Relaxed structures: In4AlAs5

The amount of Si in In4AlAs5 was varied, by putting it in place of one As atom (site 3 of 5) in cells of 30 and 10 atoms. In each cell the atoms and the lattice relaxed.

Si substituting for As (site 3 of 5) in In4AlAs5 (R3m), 6.67% Si, relaxed in PBEsol (VASP):
30
Lattice="6.3567 -3.6701 0.0004 6.3606 3.6768 0.0002 -2.1181 1.2229 17.3409" pbc="T T T"
As 0.003 -0.002 0.154
As 4.236 0 0.158
As 8.478 0.008 0.158
Al 0.001 0 2.605
Al 4.239 0.002 2.611
Al 8.478 0.005 2.611
As 2.118 -1.223 3.305
As 6.359 -1.223 3.303
As 4.243 2.452 3.302
In 2.108 -1.217 5.955
In 6.36 -1.238 5.953
In 4.256 2.457 5.953
As 4.228 -2.441 6.879
As 2.138 1.232 6.879
As 6.363 1.21 6.88
In 4.29 -2.477 9.518
In 2.063 1.197 9.518
In 6.356 1.292 9.518
Si 0 0 10.426
As 4.237 0.002 10.396
As 8.477 0.006 10.396
In 0 0 12.977
In 4.239 0.002 13.029
In 8.478 0.004 13.029
As 2.112 -1.22 13.958
As 6.36 -1.231 13.958
As 4.25 2.455 13.958
In 2.122 -1.225 16.576
In 6.359 -1.216 16.576
In 4.236 2.448 16.576

Si substituting for As (site 3 of 5) in In4AlAs5 (R3m), 20% Si, relaxed in PBEsol (VASP):
10
Lattice="-4.2125 0 0 2.1063 -3.6481 0 2.1063 1.216 17.4977" pbc="T T T"
As 0 0 0.172
Al 0 0 2.63
As -2.106 -1.216 3.34
In -2.106 -1.216 5.993
As 0 -2.432 6.943
In 0 -2.432 9.577
Si 0 0 10.526
In 0 0 13.104
As 2.106 -1.216 14.108
In 2.106 -1.216 16.721
